Relaxed structures: Ba2InO3F

Films of Ba2InO3F with (100) faces were cut to different thicknesses. Each has the bulk's composition, and bare surfaces. The in-plane lattice was held at the bulk's, and all atoms relaxed.

Ba2InO3F (P4/nmm), relaxed in r2SCAN (VASP):
{"group": "P4/nmm", "origin": 2, "cell": {"a": 4.182, "c": 13.915}, "sites": [["Ba", "2c", 0.25, 0.25, 0.6197], ["Ba", "2c", 0.25, 0.25, 0.8979], ["F", "2c", 0.25, 0.25, 0.4257], ["In", "2c", 0.25, 0.25, 0.2338], ["O", "2c", 0.25, 0.25, 0.0817], ["O", "4f", 0.25, 0.75, 0.2594]]}

The (100) surface of Ba2InO3F (P4/nmm), 4.2 Å film, relaxed in r2SCAN (VASP):
14
Lattice="4.1819 0 0 0 13.9156 0 0 0 15.0814" pbc="T T F"
O 2.091 3.493 6.381
O 2.091 10.321 6.438
In 0 3.152 6.581
Ba 0 12.518 6.613
F 0 6 6.833
Ba 0 8.635 6.755
O 0 1.092 6.893
F 2.091 7.916 8.248
O 2.091 12.824 8.188
Ba 2.091 5.281 8.327
Ba 2.091 1.398 8.468
In 2.091 10.763 8.501
O 0 3.595 8.643
O 0 10.423 8.7

The (100) surface of Ba2InO3F (P4/nmm), 4.2 Å film, relaxed in PBEsol (Quantum ESPRESSO):
14
Lattice="4.1645 0 0 0 13.8318 0 0 0 15.0814" pbc="T T F"
O 2.082 3.463 6.339
In 0 3.108 6.529
O 2.082 10.275 6.492
Ba 0 12.417 6.648
F 0 5.992 6.818
Ba 0 8.593 6.821
O 0 1.061 6.87
O 2.082 12.771 8.211
Ba 2.082 5.239 8.261
F 2.082 7.839 8.263
Ba 2.082 1.415 8.433
O 0 3.556 8.59
In 2.082 10.724 8.552
O 0 10.369 8.742

The (100) surface of Ba2InO3F (P4/nmm), 4.2 Å film, relaxed in HSE06 (VASP):
14
Lattice="4.1746 0 0 0 13.9429 0 0 0 15.0814" pbc="T T F"
O 2.087 3.383 6.092
In 0 3.002 6.329
F 0 6.158 6.689
O 2.087 10.39 6.725
Ba 0 12.49 6.721
O 0 0.996 6.771
Ba 0 8.714 7.067
Ba 2.087 5.229 8.014
O 2.087 12.947 8.311
Ba 2.087 1.453 8.36
O 0 3.553 8.357
F 2.087 7.785 8.392
In 2.087 10.941 8.752
O 0 10.56 8.989

The (100) surface of Ba2InO3F (P4/nmm), 6.2 Å film, relaxed in r2SCAN (VASP):
21
Lattice="4.1819 0 0 0 13.9156 0 0 0 17.1627" pbc="T T F"
O 2.091 3.491 6.413
O 2.091 10.358 6.414
In 0 3.042 6.529
Ba 0 8.704 6.542
Ba 0 12.489 6.651
O 0 0.979 6.752
F 0 6.27 6.992
Ba 2.091 1.403 8.581
O 0 3.533 8.581
Ba 2.091 5.345 8.581
F 2.091 8.2 8.581
O 0 10.335 8.581
In 2.091 10.566 8.581
O 2.091 12.691 8.581
F 0 6.27 10.171
O 0 0.979 10.411
Ba 0 12.489 10.512
In 0 3.042 10.634
Ba 0 8.704 10.621
O 2.091 3.491 10.75
O 2.091 10.358 10.749

The (100) surface of Ba2InO3F (P4/nmm), 6.2 Å film, relaxed in PBEsol (Quantum ESPRESSO):
21
Lattice="4.1645 0 0 0 13.8318 0 0 0 17.1627" pbc="T T F"
O 2.082 3.482 6.448
O 2.082 10.302 6.416
In 0 3.016 6.533
Ba 0 8.652 6.557
Ba 0 12.396 6.673
O 0 0.963 6.767
F 0 6.242 7
Ba 2.082 1.406 8.581
O 0 3.518 8.581
Ba 2.082 5.313 8.581
F 2.082 8.144 8.581
O 0 10.269 8.581
In 2.082 10.501 8.581
O 2.082 12.621 8.581
F 0 6.242 10.162
O 0 0.963 10.395
Ba 0 12.396 10.49
In 0 3.016 10.63
Ba 0 8.652 10.606
O 2.082 3.482 10.715
O 2.082 10.302 10.747

The (100) surface of Ba2InO3F (P4/nmm), 8.3 Å film, relaxed in r2SCAN (VASP):
28
Lattice="4.1819 0 0 0 13.9156 0 0 0 19.2441" pbc="T T F"
O 2.091 3.466 6.32
In 0 3.011 6.464
O 2.091 10.319 6.461
Ba 0 8.719 6.621
Ba 0 12.444 6.723
O 0 0.984 6.831
F 0 6.215 6.947
Ba 2.091 5.327 8.37
O 0 3.574 8.492
O 2.091 12.711 8.496
Ba 2.091 1.402 8.558
F 2.091 8.098 8.579
O 0 10.311 8.647
In 2.091 10.57 8.628
In 0 3.345 10.616
O 2.091 3.604 10.598
O 0 1.205 10.748
F 0 5.818 10.665
Ba 0 12.514 10.687
O 2.091 10.342 10.752
Ba 0 8.589 10.874
F 2.091 7.701 12.297
O 2.091 12.932 12.413
Ba 2.091 1.472 12.522
Ba 2.091 5.197 12.623
O 0 3.597 12.783
In 2.091 10.905 12.78
O 0 10.45 12.924

The (100) surface of Ba2InO3F (P4/nmm), 8.3 Å film, relaxed in PBEsol (Quantum ESPRESSO):
28
Lattice="4.1645 0 0 0 13.8318 0 0 0 19.2441" pbc="T T F"
O 2.082 3.439 6.33
In 0 2.973 6.448
O 2.082 10.271 6.49
Ba 0 8.664 6.671
O 0 0.959 6.846
Ba 0 12.345 6.761
F 0 6.179 6.942
Ba 2.082 5.288 8.341
Ba 2.082 1.401 8.546
O 0 3.558 8.471
O 2.082 12.643 8.513
F 2.082 8.032 8.562
O 0 10.239 8.692
In 2.082 10.511 8.654
In 0 3.321 10.59
O 2.082 3.592 10.552
O 0 1.188 10.731
F 0 5.8 10.682
Ba 0 12.431 10.698
O 2.082 10.274 10.774
Ba 0 8.544 10.903
F 2.082 7.653 12.302
O 2.082 12.873 12.398
Ba 2.082 1.486 12.483
Ba 2.082 5.168 12.574
O 0 3.56 12.754
In 2.082 10.859 12.796
O 0 10.393 12.914

The (100) surface of Ba2InO3F (P4/nmm), 8.3 Å film, relaxed in HSE06 (VASP):
28
Lattice="4.1746 0 0 0 13.9429 0 0 0 19.2441" pbc="T T F"
O 2.087 3.416 6.267
In 0 2.962 6.446
O 2.087 10.36 6.508
Ba 0 8.754 6.672
O 0 0.952 6.84
Ba 0 12.447 6.757
F 0 6.251 6.898
Ba 2.087 5.314 8.3
O 0 3.585 8.45
Ba 2.087 1.38 8.54
O 2.087 12.732 8.531
F 2.087 8.097 8.573
O 0 10.335 8.695
In 2.087 10.602 8.672
O 2.087 3.607 10.549
In 0 3.341 10.572
O 0 1.211 10.713
F 0 5.846 10.671
Ba 0 12.563 10.704
O 2.087 10.358 10.794
Ba 0 8.629 10.945
F 2.087 7.692 12.346
O 2.087 12.991 12.405
Ba 2.087 1.496 12.487
Ba 2.087 5.189 12.572
O 0 3.582 12.736
In 2.087 10.981 12.799
O 0 10.527 12.977

The (100) surface of Ba2InO3F (P4/nmm), 10.4 Å film, relaxed in r2SCAN (VASP):
35
Lattice="4.1819 0 0 0 13.9156 0 0 0 21.3254" pbc="T T F"
O 2.091 3.507 6.365
O 2.091 10.302 6.391
In 0 3.037 6.506
Ba 0 8.728 6.526
Ba 0 12.509 6.697
O 0 1.003 6.822
F 0 6.286 7.059
O 0 3.574 8.539
Ba 2.091 5.317 8.477
In 2.091 10.578 8.542
O 2.091 12.708 8.49
Ba 2.091 1.423 8.624
F 2.091 8.128 8.639
O 0 10.311 8.568
O 0 1.122 10.663
In 0 3.281 10.663
O 2.091 3.606 10.663
F 0 5.916 10.663
Ba 0 8.575 10.663
O 2.091 10.371 10.663
Ba 0 12.457 10.663
Ba 2.091 1.423 12.701
F 2.091 8.128 12.687
O 0 3.574 12.787
Ba 2.091 5.317 12.848
O 0 10.311 12.758
In 2.091 10.578 12.783
O 2.091 12.708 12.835
F 0 6.286 14.267
O 0 1.003 14.504
Ba 0 12.509 14.628
In 0 3.037 14.819
Ba 0 8.728 14.8
O 2.091 10.302 14.934
O 2.091 3.507 14.96

The (100) surface of Ba2InO3F (P4/nmm), 10.4 Å film, relaxed in PBEsol (Quantum ESPRESSO):
35
Lattice="4.1645 0 0 0 13.8318 0 0 0 21.3254" pbc="T T F"
O 2.082 3.497 6.409
O 2.082 10.238 6.402
In 0 3.016 6.52
Ba 0 8.67 6.558
Ba 0 12.421 6.728
O 0 0.991 6.85
F 0 6.251 7.084
O 0 3.556 8.549
Ba 2.082 5.285 8.493
In 2.082 10.516 8.546
O 2.082 12.641 8.488
Ba 2.082 1.424 8.63
O 0 10.247 8.586
F 2.082 8.072 8.661
O 0 1.098 10.663
In 0 3.247 10.663
O 2.082 3.59 10.663
F 0 5.902 10.663
Ba 0 8.528 10.663
O 2.082 10.325 10.663
Ba 0 12.368 10.663
Ba 2.082 1.424 12.696
F 2.082 8.072 12.665
O 0 10.247 12.74
O 0 3.556 12.777
Ba 2.082 5.285 12.832
In 2.082 10.516 12.779
O 2.082 12.641 12.837
F 0 6.251 14.241
O 0 0.991 14.475
Ba 0 12.421 14.597
In 0 3.016 14.806
Ba 0 8.67 14.767
O 2.082 3.497 14.917
O 2.082 10.238 14.924

The (100) surface of Ba2InO3F (P4/nmm), 10.4 Å film, relaxed in HSE06 (VASP):
35
Lattice="4.1746 0 0 0 13.9429 0 0 0 21.3254" pbc="T T F"
O 2.087 3.483 6.359
O 2.087 10.315 6.404
In 0 3.017 6.528
Ba 0 8.761 6.542
Ba 0 12.539 6.711
O 0 0.995 6.842
F 0 6.319 7.047
O 0 3.58 8.545
Ba 2.087 5.313 8.47
In 2.087 10.614 8.544
O 2.087 12.736 8.476
Ba 2.087 1.41 8.628
O 0 10.348 8.57
F 2.087 8.144 8.669
O 0 1.115 10.663
In 0 3.263 10.663
O 2.087 3.6 10.663
F 0 5.971 10.663
Ba 0 8.613 10.663
O 2.087 10.432 10.663
Ba 0 12.475 10.663
Ba 2.087 1.41 12.698
F 2.087 8.144 12.657
O 0 3.58 12.78
O 0 10.348 12.755
In 2.087 10.614 12.782
O 2.087 12.736 12.85
Ba 2.087 5.313 12.855
F 0 6.319 14.278
O 0 0.995 14.483
Ba 0 12.539 14.615
In 0 3.017 14.798
Ba 0 8.761 14.784
O 2.087 10.315 14.921
O 2.087 3.483 14.966
